Relaxed structures: K2PbClF6

In K2PbClF6, every Cl atom was replaced by Br or I. Each began in the structure of K2PbClF6, and the atoms and the lattice relaxed within its symmetry.

K2PbClF6 (Fm-3m), unstable to distortion according to a learned potential, relaxed in LDA (SIESTA):
{"group": "Fm-3m", "cell": {"a": 9.144}, "sites": [["Cl", "4a", 0, 0, 0], ["F", "24e", 0, 0, 0.2697], ["K", "8c", 0.25, 0.25, 0.25], ["Pb", "4b", 0, 0, 0.5]]}

K2PbBrF6 (Fm-3m), unstable to distortion according to a learned potential, relaxed in PBEsol (VASP):
{"group": "Fm-3m", "cell": {"a": 9.556}, "sites": [["Br", "4a", 0, 0, 0], ["F", "24e", 0, 0, 0.2799], ["K", "8c", 0.25, 0.25, 0.25], ["Pb", "4b", 0, 0, 0.5]]}

K2PbBrF6 (Fm-3m), unstable to distortion according to a learned potential, relaxed in LDA (SIESTA):
{"group": "Fm-3m", "cell": {"a": 9.296}, "sites": [["Br", "4a", 0, 0, 0], ["F", "24e", 0, 0, 0.2709], ["K", "8c", 0.25, 0.25, 0.25], ["Pb", "4b", 0, 0, 0.5]]}

K2PbIF6 (Fm-3m), unstable to distortion according to a learned potential, relaxed in PBEsol (VASP):
{"group": "Fm-3m", "cell": {"a": 9.719}, "sites": [["F", "24e", 0, 0, 0.28], ["I", "4a", 0, 0, 0], ["K", "8c", 0.25, 0.25, 0.25], ["Pb", "4b", 0, 0, 0.5]]}

K2PbIF6 (Fm-3m), unstable to distortion according to a learned potential, relaxed in LDA (SIESTA):
{"group": "Fm-3m", "cell": {"a": 9.49}, "sites": [["F", "24e", 0, 0, 0.2679], ["I", "4a", 0, 0, 0], ["K", "8c", 0.25, 0.25, 0.25], ["Pb", "4b", 0, 0, 0.5]]}
